Tetragonal CaSn2Sb from first principles

The starting structure is a calculated one from the Alexandria database (agm001200183).

How was it computed?
r2SCAN: meta-GGA DFT (our DFT code), gave the structure
HSE06: hybrid DFT (our DFT code), relaxed for itself
PBEsol: plane-wave DFT (our DFT code), relaxed for itself
PET-OMat-S: machine-learned potential, relaxed for itself

Computing times, on virtual CPUs of a shared Intel Xeon server
Method | k-points | One run
r2SCAN (our DFT code) | 8×8×7 | 82 s on 1 CPU
r2SCAN (VASP) | 8×8×7 | not given
PBEsol (our DFT code) | 8×8×7 | 86 s on 1 CPU
MS-B86bl (VASP) | 8×8×7 | not given
r2SCAN+D3(BJ) (our DFT code) | 8×8×7 | 54 s on 1 CPU
HSE06 (our DFT code) | 7×7×6 | 76 s on 4 CPUs
PET-OMat-S | n/a | under 1 s on 1 CPU
One run is the wall time to compute the 4-atom cell from scratch, at fixed geometry with those k-points, plus any analysis of its bands, orbitals and charges, which differs between methods.

The Fermi velocity is from interpolated bands, which at times puts it 10 to 20% too low. HSE06 tends to make a metal's bands too wide and its moments too large, so a GGA is often nearer to measurement. The density of states is a broadened average over interpolated bands, and can be 20% or more from the value at the Fermi level itself.

Where are the atoms?
The crystal is tetragonal (P4/mmm). Its primitive cell in POSCAR format:
CaSn2Sb
1.0
-4.6406 0 0
0 -4.6406 0
0 0 5.0255
Ca Sn Sb
1 2 1
Direct
0 0 0
0 0.5 0.5
0.5 0 0.5
0.5 0.5 0

What does the calculation predict?
Property | r2SCAN | HSE06 | PBEsol | PET-OMat-S
Formation energy (eV/atom) | −0.386 | −0.362 | −0.468 | −0.383
Volume per atom (Å³) | 27.06 | 27.05 | 26.13 | 27.66
Bulk modulus (GPa) | n/a | 49 | 51 | 43
Density of states at E_F (states/eV per atom) | 0.49 | 0.45 | 0.51 | n/a
Highest phonon at Γ (cm⁻¹) | 176 | 184 | 181 | 161
Mean Fermi velocity (10⁵ m/s) | 7.4 | 7.5 | 7.0 | n/a

It has no band gap in r2SCAN. It has none in HSE06 either. With 10×10×10 k-points in place of 8×8×7, r2SCAN gives a mean Fermi velocity of 8.2 × 10⁵ m/s.

What is known of its stability?
At 0 K, r2SCAN finds no imaginary vibration at the zone centre.